Relaxed structures: Sc9HfAl2

One point defect at a time was put into Sc9HfAl2: Al vacancy; Al interstitial. The perfect cell has 24 atoms. Its lattice was held, and the atoms relaxed.

Sc9HfAl2 (P4/mmm), relaxed in r2SCAN (VASP):
{"group": "P4/mmm", "cell": {"a": 4.455, "c": 13.618}, "sites": [["Al", "2h", 0.5, 0.5, 0.3378], ["Hf", "1c", 0.5, 0.5, 0], ["Sc", "1a", 0, 0, 0], ["Sc", "2e", 0, 0.5, 0.5], ["Sc", "2g", 0, 0, 0.3401], ["Sc", "4i", 0, 0.5, 0.1709]]}

Sc9HfAl2 (P4/mmm), relaxed in PBEsol (Quantum ESPRESSO):
{"group": "P4/mmm", "cell": {"a": 4.402, "c": 13.351}, "sites": [["Al", "2h", 0.5, 0.5, 0.3371], ["Hf", "1c", 0.5, 0.5, 0], ["Sc", "1a", 0, 0, 0], ["Sc", "2e", 0, 0.5, 0.5], ["Sc", "2g", 0, 0, 0.3386], ["Sc", "4i", 0, 0.5, 0.1698]]}

A neutral Al vacancy in Sc9HfAl2 (P4/mmm), 24-atom cell, relaxed in r2SCAN (VASP):
{"group": "I4mm", "cell": {"a": 6.3, "c": 27.237}, "sites": [["Al", "2a", 0, 0, 0.3321], ["Al", "2a", 0, 0, 0.6693], ["Al", "2a", 0, 0, 0.8311], ["Hf", "2a", 0, 0, 0.4994], ["Hf", "2a", 0, 0, 0.9999], ["Sc", "4b", 0, 0.5, 0.1699], ["Sc", "4b", 0, 0.5, 0.3308], ["Sc", "4b", 0, 0.5, 0.4993], ["Sc", "8c", 0.2453, 0.2453, 0.7528], ["Sc", "8c", 0.2461, 0.2461, 0.5826], ["Sc", "8c", 0.2495, 0.2495, 0.9146]]}

A neutral Al vacancy in Sc9HfAl2 (P4/mmm), 24-atom cell, relaxed in PBEsol (Quantum ESPRESSO):
{"group": "I4mm", "cell": {"a": 6.225, "c": 26.702}, "sites": [["Al", "2a", 0, 0, 0.3324], ["Al", "2a", 0, 0, 0.6689], ["Al", "2a", 0, 0, 0.8312], ["Hf", "2a", 0, 0, 0.0001], ["Hf", "2a", 0, 0, 0.4998], ["Sc", "4b", 0, 0.5, 0.1693], ["Sc", "4b", 0, 0.5, 0.3308], ["Sc", "4b", 0, 0.5, 0.4997], ["Sc", "8c", 0.2452, 0.2452, 0.7521], ["Sc", "8c", 0.2469, 0.2469, 0.5828], ["Sc", "8c", 0.2496, 0.2496, 0.915]]}

A neutral Al interstitial in Sc9HfAl2 (P4/mmm), 24-atom cell, relaxed in r2SCAN (VASP):
25
Lattice="-4.455 4.455 0 -4.455 -4.455 0 4.455 0 13.6184" pbc="T T T"
Al -4.455 -2.227 0.809
Sc -6.682 0 2.198
Sc -2.227 0 2.198
Sc -4.455 2.227 2.371
Sc -4.455 -2.227 3.302
Al -2.14 -2.227 4.835
Sc 0 -0.218 4.789
Sc -4.455 0.218 4.789
Al -2.315 2.227 4.835
Sc 0 2.227 6.824
Sc 0 -2.227 6.97
Sc -2.227 0 6.96
Sc 2.227 0 6.96
Sc -4.455 -0.001 9.038
Sc 0 0.001 9.038
Al -2.226 -2.227 9.069
Al -2.229 2.227 9.069
Sc 0 2.227 11.133
Sc -2.227 0 11.243
Sc 2.227 0 11.243
Sc 0 -2.227 11.385
Sc 0 0.207 13.46
Hf -1.999 2.227 13.493
Hf 1.999 2.227 13.493
Sc 0 4.248 13.46

A neutral Al interstitial in Sc9HfAl2 (P4/mmm), 24-atom cell, relaxed in PBEsol (Quantum ESPRESSO):
25
Lattice="-4.4017 4.4017 0 -4.4017 -4.4017 0 4.4017 0 13.3511" pbc="T T T"
Al -4.402 -2.201 0.814
Sc -6.602 0 2.155
Sc -2.201 0 2.155
Sc -4.402 2.201 2.32
Sc -4.402 -2.201 3.272
Al -2.099 -2.201 4.729
Sc 0 -0.209 4.682
Sc -4.402 0.209 4.682
Al -2.303 2.201 4.729
Sc 0 2.201 6.693
Sc 0 -2.201 6.833
Sc -2.201 0 6.814
Sc 2.201 0 6.814
Al -2.198 -2.201 8.896
Sc -4.402 -0.002 8.869
Sc 0 0.002 8.869
Al -2.204 2.201 8.896
Sc 0 2.201 10.912
Sc -2.201 0 11.039
Sc 2.201 0 11.039
Sc 0 -2.201 11.155
Sc 0 0.196 13.187
Hf -1.967 2.201 13.219
Hf 1.967 2.201 13.219
Sc 0 4.206 13.187
